Relaxed structures: MoPtNi2

The crystal structure of MoPtNi2 was changed from I-4m2 to I4/mmm or Pmm2. The composition was held, and the atoms and the lattice relaxed within each structure's symmetry.

MoPtNi2 (I-4m2), relaxed in GAM (VASP):
{"group": "I-4m2", "cell": {"a": 3.674, "c": 7.784}, "sites": [["Mo", "2a", 0, 0, 0], ["Ni", "2b", 0, 0, 0.5], ["Ni", "2d", 0, 0.5, 0.75], ["Pt", "2c", 0, 0.5, 0.25]]}

MoPtNi2 (I4/mmm), relaxed in GAM (VASP):
{"group": "I4/mmm", "cell": {"a": 3.783, "c": 7.369}, "sites": [["Mo", "2a", 0, 0, 0], ["Ni", "4d", 0, 0.5, 0.25], ["Pt", "2b", 0, 0, 0.5]]}

MoPtNi2 (Pmm2), relaxed in r2SCAN (our DFT code):
{"group": "Pmm2", "cell": {"a": 2.681, "b": 3.733, "c": 5.174}, "sites": [["Mo", "1a", 0, 0, 0.0019], ["Ni", "1a", 0, 0, 0.4621], ["Ni", "1d", 0.5, 0.5, 0.24], ["Pt", "1d", 0.5, 0.5, 0.728]]}

MoPtNi2 (Pmm2), relaxed in PBEsol (our DFT code):
{"group": "Pmm2", "cell": {"a": 2.667, "b": 3.719, "c": 5.15}, "sites": [["Mo", "1a", 0, 0, 0.0003], ["Ni", "1a", 0, 0, 0.4642], ["Ni", "1d", 0.5, 0.5, 0.2391], ["Pt", "1d", 0.5, 0.5, 0.7284]]}

MoPtNi2 (Pmm2), relaxed in GAM (VASP):
{"group": "Pmm2", "cell": {"a": 2.7, "b": 3.755, "c": 5.243}, "sites": [["Mo", "1a", 0, 0, 0.998], ["Ni", "1a", 0, 0, 0.4679], ["Ni", "1d", 0.5, 0.5, 0.2375], ["Pt", "1d", 0.5, 0.5, 0.7286]]}

MoPtNi2 (Pmm2), relaxed in r2SCAN+rVV10 (our DFT code):
{"group": "Pmm2", "cell": {"a": 2.672, "b": 3.721, "c": 5.157}, "sites": [["Mo", "1a", 0, 0, 0.0017], ["Ni", "1a", 0, 0, 0.4627], ["Ni", "1d", 0.5, 0.5, 0.24], ["Pt", "1d", 0.5, 0.5, 0.7276]]}
